Relaxed structures: Sn2GeSi2

In Sn2GeSi2, one Sn atom in 12 (site 2 of 4) was replaced by P, Ga or Sb. All runs used one cell of 30 atoms, in which the atoms and the lattice relaxed.

Sn2GeSi2 (P1), relaxed in LDA (CP2K):
30
Lattice="-1.6015 4.1345 5.6233 1.5988 8.2635 -5.62 -9.0705 -2.0659 -5.5853" pbc="T T T"
Si -8.171 2.064 -8.281
Si -8.172 6.197 -8.28
Si -4.314 6.198 -7.174
Si -6.581 2.068 -6.57
Si -6.582 6.201 -6.569
Si -2.853 6.198 -5.338
Sn -7.063 0.003 -5.169
Sn -7.064 4.135 -5.168
Sn -7.064 8.268 -5.167
Sn 1.067 6.196 -4.176
Ge -3.058 4.134 -4.051
Ge -3.059 8.266 -4.05
Sn -5.423 0 -2.97
Sn -5.424 4.132 -2.969
Sn -5.425 8.265 -2.968
Si -9.771 2.066 -2.659
Sn -1.549 4.131 -1.927
Sn -1.55 8.264 -1.926
Si -5.914 2.067 -1.553
Si -5.914 6.2 -1.552
Si -8.181 2.07 -0.948
Ge -2.215 2.066 -0.53
Ge -2.215 6.198 -0.529
Ge -2.216 10.331 -0.528
Si -4.453 2.067 0.283
Si -4.454 6.2 0.284
Sn -0.533 2.065 1.445
Sn -0.534 6.198 1.446
Ge -4.659 4.135 1.571
Sn -3.15 4.133 3.695

P substituting for Sn (site 2 of 4) in Sn2GeSi2 (P1), 1 in 12, relaxed in r2SCAN (our DFT code):
30
Lattice="-1.6234 4.1822 5.6936 1.6006 8.3258 -5.6716 -9.1968 -2.0779 -5.6644" pbc="T T T"
Sn -7.994 4.208 -9.906
Si -8.252 6.29 -8.341
Si -4.422 6.278 -7.237
Si -6.669 2.085 -6.663
Si -6.702 6.411 -6.564
Si -2.902 6.213 -5.411
P -7.153 8.343 -5.255
Sn -7.168 -0.04 -5.232
Sn -7.174 4.212 -5.242
Ge -3.137 4.151 -4.1
Ge -3.147 8.326 -4.12
Sn -5.594 8.38 -3.08
Sn -5.481 0.014 -3.01
Sn -5.544 4.142 -2.979
Si -9.858 6.285 -2.712
Si -9.907 2.05 -2.628
Sn -1.551 4.199 -1.984
Sn -1.582 8.318 -1.96
Si -6.025 6.277 -1.601
Si -6.041 2.047 -1.518
Si -8.331 1.945 -0.867
Ge -2.259 2.102 -0.56
Ge -2.257 6.25 -0.504
Ge -2.239 10.409 -0.506
Si -4.514 2.096 0.28
Si -4.535 6.284 0.251
Sn -0.565 2.1 1.451
Ge -4.725 4.189 1.549
Sn -0.545 6.226 1.51
Sn -3.215 4.177 3.725

P substituting for Sn (site 2 of 4) in Sn2GeSi2 (P1), 1 in 12, relaxed in PBEsol (our DFT code):
30
Lattice="-1.6172 4.1729 5.6698 1.5939 8.3089 -5.6492 -9.1711 -2.0726 -5.644" pbc="T T T"
Sn -7.972 4.2 -9.869
Si -8.224 6.28 -8.311
Si -4.411 6.267 -7.211
Si -6.648 2.082 -6.633
Si -6.683 6.407 -6.532
Si -2.9 6.197 -5.387
Sn -7.151 -0.038 -5.211
Sn -7.157 4.208 -5.226
P -7.136 8.328 -5.228
Ge -3.129 4.142 -4.083
Ge -3.135 8.308 -4.109
Sn -5.582 8.364 -3.072
Sn -5.46 0.015 -2.998
Sn -5.532 4.129 -2.965
Si -9.822 6.271 -2.706
Si -9.875 2.041 -2.616
Sn -1.536 4.194 -1.981
Sn -1.571 8.295 -1.954
Si -6.008 6.264 -1.602
Si -6.029 2.04 -1.512
Si -8.308 1.938 -0.856
Ge -2.259 2.102 -0.57
Ge -2.255 6.234 -0.502
Ge -2.236 10.386 -0.509
Si -4.529 6.275 0.246
Si -4.507 2.094 0.278
Sn -0.573 2.096 1.44
Ge -4.705 4.185 1.533
Sn -0.546 6.206 1.507
Sn -3.201 4.168 3.706

P substituting for Sn (site 2 of 4) in Sn2GeSi2 (P1), 1 in 12, relaxed in LDA (CP2K):
30
Lattice="-1.5988 4.1147 5.5957 1.5743 8.1878 -5.572 -9.067 -2.0433 -5.5706" pbc="T T T"
Sn -7.887 4.139 -9.737
Si -8.151 6.187 -8.208
Si -4.361 6.172 -7.123
Si -6.584 2.05 -6.539
Si -6.613 6.297 -6.452
Si -2.859 6.111 -5.317
P -7.061 8.205 -5.151
Sn -7.073 -0.039 -5.129
Sn -7.077 4.142 -5.141
Ge -3.096 4.083 -4.021
Ge -3.103 8.187 -4.041
Sn -5.406 0.013 -2.967
Sn -5.514 8.242 -3.032
Sn -5.469 4.076 -2.936
Si -9.73 6.183 -2.672
Si -9.776 2.018 -2.595
Sn -1.532 4.13 -1.951
Sn -1.563 8.18 -1.925
Si -5.941 6.174 -1.582
Si -5.954 2.014 -1.503
Si -8.216 1.924 -0.851
Ge -2.214 2.067 -0.556
Ge -2.213 6.146 -0.496
Ge -2.2 10.239 -0.5
Si -4.465 6.183 0.248
Si -4.443 2.062 0.275
Sn -0.551 2.067 1.422
Ge -4.66 4.122 1.529
Sn -0.527 6.127 1.482
Sn -3.169 4.11 3.659

Ga substituting for Sn (site 2 of 4) in Sn2GeSi2 (P1), 1 in 12, relaxed in r2SCAN (our DFT code):
30
Lattice="-1.6285 4.1608 5.7178 1.6093 8.3057 -5.7115 -9.1749 -2.0665 -5.6745" pbc="T T T"
Si -8.24 2.117 -8.425
Si -8.242 6.212 -8.391
Si -4.396 6.207 -7.278
Si -6.652 2.086 -6.69
Si -6.678 6.357 -6.629
Si -2.898 6.238 -5.436
Sn -7.145 -0.016 -5.261
Sn -7.145 4.197 -5.273
Ga -7.138 8.315 -5.289
Sn -9.563 8.337 -4.264
Ge -3.108 4.161 -4.112
Ge -3.151 8.309 -4.102
Sn -5.622 8.33 -3.134
Sn -5.497 0 -3.006
Sn -5.511 4.158 -3.008
Si -9.868 2.081 -2.654
Sn -1.552 4.166 -1.975
Sn -1.57 8.318 -1.978
Si -5.993 6.27 -1.582
Si -6.021 2.077 -1.544
Si -8.301 1.99 -0.897
Ge -2.252 2.08 -0.523
Ge -2.255 6.239 -0.515
Ge -2.238 10.38 -0.478
Si -4.52 2.079 0.287
Si -4.526 6.248 0.28
Sn -0.552 2.072 1.482
Sn -0.544 6.229 1.484
Ge -4.729 4.165 1.599
Sn -3.191 4.149 3.753

Ga substituting for Sn (site 2 of 4) in Sn2GeSi2 (P1), 1 in 12, relaxed in PBEsol (our DFT code):
30
Lattice="-1.6246 4.1491 5.7008 1.6037 8.2796 -5.6929 -9.1474 -2.0596 -5.6567" pbc="T T T"
Si -8.21 2.112 -8.398
Si -8.213 6.188 -8.363
Si -4.385 6.184 -7.257
Si -6.63 2.08 -6.665
Si -6.656 6.343 -6.605
Si -2.899 6.221 -5.417
Sn -7.127 4.187 -5.257
Ga -7.121 8.291 -5.271
Sn -7.128 -0.015 -5.241
Sn -9.538 8.312 -4.253
Ge -3.093 4.15 -4.099
Ge -3.139 8.284 -4.087
Sn -5.607 8.304 -3.126
Sn -5.477 -0.001 -2.993
Sn -5.493 4.146 -2.998
Si -9.833 2.076 -2.644
Sn -1.539 4.153 -1.967
Sn -1.558 8.294 -1.971
Si -5.976 6.253 -1.579
Si -6.006 2.072 -1.541
Si -8.275 1.985 -0.888
Ge -2.252 2.073 -0.526
Ge -2.257 6.22 -0.516
Ge -2.24 10.347 -0.476
Si -4.515 2.073 0.288
Si -4.521 6.231 0.282
Sn -0.558 2.064 1.478
Sn -0.549 6.21 1.479
Ge -4.71 4.153 1.594
Sn -3.174 4.136 3.743

Ga substituting for Sn (site 2 of 4) in Sn2GeSi2 (P1), 1 in 12, relaxed in LDA (CP2K):
30
Lattice="-1.6006 4.0986 5.6228 1.5805 8.1793 -5.6153 -9.0401 -2.0349 -5.587" pbc="T T T"
Si -8.131 2.084 -8.297
Si -8.132 6.116 -8.265
Si -4.334 6.112 -7.169
Si -6.563 2.055 -6.574
Si -6.588 6.257 -6.517
Si -2.856 6.145 -5.345
Sn -7.043 -0.016 -5.167
Sn -7.044 4.133 -5.179
Ga -7.042 8.188 -5.19
Sn -9.428 8.21 -4.199
Ge -3.064 4.099 -4.038
Ge -3.105 8.183 -4.027
Sn -5.536 8.203 -3.087
Sn -5.419 0 -2.967
Sn -5.434 4.097 -2.971
Si -9.727 2.052 -2.626
Sn -1.534 4.102 -1.943
Sn -1.549 8.193 -1.945
Si -5.903 6.176 -1.567
Si -5.931 2.047 -1.532
Si -8.183 1.964 -0.88
Ge -2.205 2.048 -0.519
Ge -2.21 6.145 -0.512
Ge -2.195 10.223 -0.475
Si -4.447 2.048 0.281
Si -4.453 6.154 0.277
Sn -0.534 2.041 1.453
Sn -0.529 6.137 1.454
Ge -4.657 4.102 1.578
Sn -3.14 4.087 3.688

Sb substituting for Sn (site 2 of 4) in Sn2GeSi2 (P1), 1 in 12, relaxed in r2SCAN (our DFT code):
30
Lattice="-1.6466 4.2002 5.7406 1.6447 8.3808 -5.7266 -9.251 -2.1018 -5.6782" pbc="T T T"
Si -8.318 2.07 -8.403
Si -8.321 6.308 -8.401
Si -4.388 6.302 -7.284
Si -6.694 2.093 -6.697
Si -6.682 6.265 -6.709
Si -2.901 6.27 -5.435
Sn -7.204 -0.002 -5.252
Sb -7.208 8.385 -5.254
Sn -7.209 4.186 -5.248
Sn 1.026 6.289 -4.214
Ge -3.117 4.182 -4.137
Ge -3.101 8.381 -4.15
Sn -5.508 0.001 -3.016
Sn -5.524 4.183 -3.005
Sn -5.48 8.39 -2.966
Si -9.974 2.083 -2.674
Sn -1.579 4.196 -1.97
Sn -1.577 8.38 -1.963
Si -6.025 2.085 -1.552
Si -6.048 6.278 -1.555
Si -8.328 2.118 -0.982
Ge -2.281 2.101 -0.534
Ge -2.281 6.289 -0.522
Ge -2.285 10.483 -0.532
Si -4.545 2.104 0.299
Si -4.552 6.297 0.293
Sn -0.56 2.106 1.469
Sn -0.56 6.286 1.488
Ge -4.754 4.198 1.592
Sn -3.226 4.203 3.768

Sb substituting for Sn (site 2 of 4) in Sn2GeSi2 (P1), 1 in 12, relaxed in PBEsol (our DFT code):
30
Lattice="-1.6344 4.2018 5.7198 1.6234 8.3606 -5.6912 -9.2417 -2.0985 -5.6775" pbc="T T T"
Si -8.31 2.065 -8.388
Si -8.32 6.296 -8.377
Si -4.395 6.294 -7.257
Si -6.693 2.088 -6.681
Si -6.688 6.256 -6.683
Si -2.921 6.26 -5.406
Sn -7.2 -0.006 -5.244
Sn -7.209 4.175 -5.234
Sb -7.209 8.369 -5.227
Sn 1.005 6.28 -4.197
Ge -3.117 4.173 -4.121
Ge -3.099 8.363 -4.13
Sn -5.497 0.006 -3.019
Sn -5.521 4.179 -2.998
Sn -5.474 8.383 -2.951
Si -9.956 2.079 -2.68
Sn -1.574 4.192 -1.964
Sn -1.579 8.364 -1.947
Si -6.019 2.081 -1.556
Si -6.04 6.27 -1.556
Si -8.318 2.118 -0.986
Ge -2.286 2.096 -0.542
Ge -2.289 6.275 -0.519
Ge -2.297 10.468 -0.531
Si -4.546 2.103 0.292
Si -4.557 6.292 0.293
Sn -0.566 2.106 1.456
Sn -0.568 6.278 1.486
Ge -4.735 4.196 1.578
Sn -3.211 4.206 3.749

Sb substituting for Sn (site 2 of 4) in Sn2GeSi2 (P1), 1 in 12, relaxed in LDA (CP2K):
30
Lattice="-1.6161 4.1345 5.6408 1.6171 8.2449 -5.6225 -9.1232 -2.0723 -5.5894" pbc="T T T"
Si -8.214 2.031 -8.27
Si -8.218 6.201 -8.27
Si -4.329 6.197 -7.167
Si -6.61 2.056 -6.576
Si -6.597 6.149 -6.594
Si -2.859 6.166 -5.339
Sn -7.108 -0.003 -5.154
Sb -7.11 8.247 -5.156
Sn -7.112 4.113 -5.148
Ge -3.076 4.112 -4.057
Sn 1.009 6.186 -4.142
Ge -3.057 8.243 -4.07
Sn -5.436 -0.001 -2.976
Sn -5.45 4.116 -2.964
Sn -5.4 8.253 -2.92
Si -9.842 2.046 -2.645
Sn -1.558 4.128 -1.937
Sn -1.555 8.244 -1.929
Si -5.936 2.051 -1.539
Si -5.959 6.175 -1.538
Si -8.212 2.095 -0.969
Ge -2.236 2.067 -0.529
Ge -2.234 6.188 -0.515
Ge -2.241 10.314 -0.528
Si -4.473 2.071 0.292
Si -4.479 6.195 0.288
Sn -0.543 2.073 1.44
Sn -0.542 6.187 1.46
Ge -4.684 4.13 1.571
Sn -3.176 4.137 3.701
